Relaxed structures: WMo3S3Se5

Biaxial strain was applied to WMo3S3Se5 in the (0001) plane. Positive strain is tensile. Indices refer to the conventional cell of the ordered crystal (P3m1). The atoms and the rest of the lattice relaxed, so that the only stress is the imposed one.

WMo3S3Se5 (P3m1), +0.8% biaxial strain in the (0001) plane, relaxed in PBE+D3(BJ) (VASP):
{"group": "P3m1", "cell": {"a": 3.254, "c": 24.941}, "sites": [["Mo", "1a", 0, 0, 0.6325], ["Mo", "1c", "2/3", "1/3", 0.3759], ["Mo", "1c", "2/3", "1/3", 0.8704], ["S", "1a", 0, 0, 0.8096], ["S", "1c", "2/3", "1/3", 0.0575], ["S", "1c", "2/3", "1/3", 0.6933], ["Se", "1a", 0, 0, 0.3084], ["Se", "1a", 0, 0, 0.4435], ["Se", "1a", 0, 0, 0.9384], ["Se", "1c", "2/3", "1/3", 0.1872], ["Se", "1c", "2/3", "1/3", 0.5645], ["W", "1a", 0, 0, 0.1187]]}

WMo3S3Se5 (P3m1), +1.6% biaxial strain in the (0001) plane, relaxed in PBE+D3(BJ) (VASP):
{"group": "P3m1", "cell": {"a": 3.28, "c": 24.867}, "sites": [["Mo", "1a", 0, 0, 0.6324], ["Mo", "1c", "2/3", "1/3", 0.3759], ["Mo", "1c", "2/3", "1/3", 0.8704], ["S", "1a", 0, 0, 0.8098], ["S", "1c", "2/3", "1/3", 0.0577], ["S", "1c", "2/3", "1/3", 0.6931], ["Se", "1a", 0, 0, 0.3086], ["Se", "1a", 0, 0, 0.4433], ["Se", "1a", 0, 0, 0.9382], ["Se", "1c", "2/3", "1/3", 0.187], ["Se", "1c", "2/3", "1/3", 0.5646], ["W", "1a", 0, 0, 0.1188]]}

WMo3S3Se5 (P3m1), +2.4% biaxial strain in the (0001) plane, relaxed in PBE+D3(BJ) (VASP):
{"group": "P3m1", "cell": {"a": 3.306, "c": 24.796}, "sites": [["Mo", "1a", 0, 0, 0.6324], ["Mo", "1c", "2/3", "1/3", 0.3759], ["Mo", "1c", "2/3", "1/3", 0.8704], ["S", "1a", 0, 0, 0.8099], ["S", "1c", "2/3", "1/3", 0.0579], ["S", "1c", "2/3", "1/3", 0.6929], ["Se", "1a", 0, 0, 0.3088], ["Se", "1a", 0, 0, 0.4432], ["Se", "1a", 0, 0, 0.9381], ["Se", "1c", "2/3", "1/3", 0.1869], ["Se", "1c", "2/3", "1/3", 0.5647], ["W", "1a", 0, 0, 0.1188]]}

WMo3S3Se5 (P3m1), +2.4% biaxial strain in the (0001) plane, other dimensions held, relaxed in PBE+D3(BJ) (VASP):
{"group": "P3m1", "cell": {"a": 3.306, "c": 25.014}, "sites": [["Mo", "1a", 0, 0, 0.6322], ["Mo", "1c", "2/3", "1/3", 0.3759], ["Mo", "1c", "2/3", "1/3", 0.8705], ["S", "1a", 0, 0, 0.8105], ["S", "1c", "2/3", "1/3", 0.0585], ["S", "1c", "2/3", "1/3", 0.6923], ["Se", "1a", 0, 0, 0.3093], ["Se", "1a", 0, 0, 0.4426], ["Se", "1a", 0, 0, 0.9377], ["Se", "1c", "2/3", "1/3", 0.1865], ["Se", "1c", "2/3", "1/3", 0.5651], ["W", "1a", 0, 0, 0.1189]]}
